Relaxed structures: MgCu2SiS4

In MgCu2SiS4, one Si atom in 4 was replaced by Ni or Se. All runs used one cell of 32 atoms, in which the atoms and the lattice relaxed.

Ni substituting for Si in MgCu2SiS4 (Pmn21), 1 in 4, spin-polarized, relaxed in r2SCAN:
32
Lattice="0 6.4193 6.1838 0 -6.4161 6.1804 7.5304 0.0016 6.1821" pbc="T T T"
Mg 0 -2.247 3.135
Cu 1.925 1.117 3.07
S 2.043 -1.052 3.911
S 0 1.953 4.057
Ni 0 -4.359 6.218
Cu 1.824 -1.119 6.213
Cu 5.62 -1.092 6.221
Si 0 2.088 6.2
Mg 3.825 2.181 6.253
S 0 4.138 6.829
S 0 -2.254 6.857
S 1.752 -5.419 7.029
S 5.778 0.999 7.031
S 1.728 1.066 6.96
S 3.741 -1.97 7.18
Cu 1.858 1.153 9.245
Mg 0 -2.189 9.279
Si 3.761 -2.063 9.331
Cu 5.605 1.119 9.252
Si 3.77 4.355 9.332
S 3.777 -4.115 9.961
S 3.753 2.303 9.962
S 2.047 -1.031 10.094
S 5.487 -1.05 10.093
S 5.484 5.387 10.096
S 0 1.946 10.202
Cu 1.911 -1.091 12.403
Cu 5.706 -1.118 12.395
Mg 3.705 2.183 12.435
S 5.802 1.067 13.143
S 3.79 -1.968 13.362
Cu 5.673 1.154 15.427

Ni substituting for Si in MgCu2SiS4 (Pmn21), 1 in 4, spin-polarized, relaxed in PBEsol:
32
Lattice="0 6.3492 6.142 0 -6.343 6.1356 7.501 0.0031 6.1388" pbc="T T T"
Mg 0 -2.233 3.116
Cu 1.917 1.108 3.057
S 2.029 -1.022 3.898
S 0 1.911 4.012
Ni 0 -4.314 6.168
Cu 1.819 -1.105 6.168
Cu 5.599 -1.083 6.175
Si 0 2.068 6.157
Mg 3.824 2.153 6.213
S 0 -2.233 6.776
S 0 4.123 6.774
S 1.726 1.04 6.926
S 1.713 -5.362 6.991
S 5.788 0.984 6.994
S 3.726 -1.918 7.111
Mg 0 -2.159 9.198
Cu 1.853 1.146 9.178
Cu 5.584 1.111 9.196
Si 3.745 -2.031 9.266
Si 3.756 4.315 9.269
S 3.763 -4.092 9.875
S 3.738 2.254 9.879
S 2.031 -0.996 10.039
S 5.472 -1.019 10.037
S 5.47 5.35 10.042
S 0 1.89 10.145
Cu 1.902 -1.08 12.314
Cu 5.682 -1.102 12.307
Mg 3.677 2.156 12.352
S 5.775 1.043 13.065
S 3.775 -1.915 13.25
Cu 5.648 1.149 15.317

Ni substituting for Si in MgCu2SiS4 (Pmn21), 1 in 4, spin-polarized, relaxed in r2SCAN+rVV10:
32
Lattice="0 6.3898 6.1652 0 -6.3868 6.1621 7.5045 0.0015 6.1637" pbc="T T T"
Mg 0 -2.235 3.126
Cu 1.92 1.114 3.062
S 2.033 -1.043 3.901
S 0 1.942 4.042
Ni 0 -4.339 6.202
Cu 1.82 -1.113 6.191
Cu 5.601 -1.093 6.198
Si 0 2.078 6.182
Mg 3.814 2.168 6.234
S 0 -2.24 6.837
S 0 4.124 6.811
S 1.726 1.058 6.943
S 1.744 -5.398 7.01
S 5.761 0.991 7.011
S 3.728 -1.959 7.155
Cu 1.854 1.149 9.215
Cu 5.585 1.115 9.225
Mg 0 -2.178 9.251
Si 3.748 -2.053 9.303
Si 3.757 4.336 9.304
S 3.764 -4.101 9.933
S 3.74 2.287 9.934
S 2.036 -1.022 10.066
S 5.471 -1.041 10.065
S 5.468 5.366 10.068
S 0 1.933 10.176
Cu 1.904 -1.091 12.362
Cu 5.684 -1.112 12.355
Mg 3.691 2.17 12.397
S 5.779 1.06 13.106
S 3.777 -1.958 13.319
Cu 5.651 1.15 15.379

Se substituting for Si in MgCu2SiS4 (Pmn21), 1 in 4, relaxed in r2SCAN:
32
Lattice="0 6.4865 6.2202 0 -6.4888 6.2226 7.5773 -0.0011 6.2214" pbc="T T T"
Mg 0 -2.188 3.059
Cu 1.948 1.096 3.151
S 2.053 -1.093 3.944
S 0 1.962 4.083
Cu 5.626 -1.156 6.233
Cu 1.895 -1.099 6.241
Si 0 2.095 6.233
Se 0 -4.296 6.268
Mg 3.805 2.213 6.283
S 0 4.164 6.809
S 0 -2.045 7.009
S 1.74 1.087 6.985
S 1.921 -5.591 7.155
S 3.754 -2.032 7.243
S 5.656 0.897 7.154
Cu 1.91 1.137 9.267
Si 3.79 -2.108 9.394
Cu 5.629 1.095 9.372
Si 3.787 4.38 9.393
Mg 0 -2.206 9.471
S 3.806 -4.156 10.04
S 0 2.008 10.038
S 3.772 2.332 10.039
S 5.488 5.446 10.15
S 5.524 -1.094 10.166
S 2.089 -1.042 10.151
Cu 1.952 -1.157 12.454
Cu 5.683 -1.1 12.462
Mg 3.773 2.212 12.505
S 5.837 1.085 13.206
S 3.824 -2.033 13.465
Cu 5.667 1.136 15.489

Se substituting for Si in MgCu2SiS4 (Pmn21), 1 in 4, relaxed in PBEsol:
32
Lattice="0 6.4248 6.1824 0 -6.4222 6.1798 7.5453 0.0013 6.1811" pbc="T T T"
Mg 0 -2.158 3.04
Cu 1.936 1.093 3.143
S 2.041 -1.06 3.933
S 0 1.919 4.047
Se 0 -4.278 6.229
Cu 5.615 -1.158 6.184
Cu 1.889 -1.095 6.199
Si 0 2.067 6.2
Mg 3.794 2.197 6.239
S 0 4.147 6.755
S 0 -2.015 6.956
S 1.742 1.058 6.956
S 1.894 -5.542 7.115
S 5.651 0.881 7.116
S 3.742 -1.977 7.176
Cu 1.912 1.134 9.212
Si 3.774 -2.075 9.33
Cu 5.609 1.094 9.324
Si 3.771 4.349 9.332
Mg 0 -2.181 9.412
S 3.788 -4.134 9.954
S 0 1.976 9.969
S 3.758 2.289 9.955
S 5.504 -1.058 10.114
S 2.075 -1.004 10.095
S 5.47 5.42 10.096
Cu 1.931 -1.157 12.365
Cu 5.657 -1.094 12.38
Mg 3.752 2.199 12.42
S 5.803 1.059 13.137
S 3.803 -1.975 13.357
Cu 5.633 1.135 15.393

Se substituting for Si in MgCu2SiS4 (Pmn21), 1 in 4, relaxed in r2SCAN+rVV10:
32
Lattice="0 6.4575 6.2065 0 -6.4554 6.2044 7.5479 0.001 6.2054" pbc="T T T"
Mg 0 -2.176 3.048
Cu 1.939 1.093 3.146
S 2.04 -1.084 3.937
S 0 1.951 4.072
Se 0 -4.272 6.248
Cu 5.608 -1.151 6.211
Cu 1.889 -1.095 6.221
Si 0 2.085 6.219
Mg 3.795 2.205 6.266
S 0 4.152 6.793
S 0 -2.027 7.004
S 1.74 1.08 6.968
S 1.906 -5.562 7.137
S 5.642 0.894 7.138
S 3.741 -2.015 7.222
Cu 1.909 1.134 9.24
Si 3.776 -2.094 9.369
Cu 5.609 1.094 9.351
Si 3.771 4.363 9.37
Mg 0 -2.188 9.454
S 3.79 -4.139 10.013
S 0 1.996 10.008
S 3.757 2.318 10.015
S 5.508 -1.083 10.142
S 2.08 -1.026 10.127
S 5.467 5.43 10.128
Cu 1.94 -1.15 12.417
Cu 5.659 -1.094 12.427
Mg 3.753 2.206 12.471
S 5.808 1.081 13.173
S 3.807 -2.014 13.427
Cu 5.639 1.135 15.445
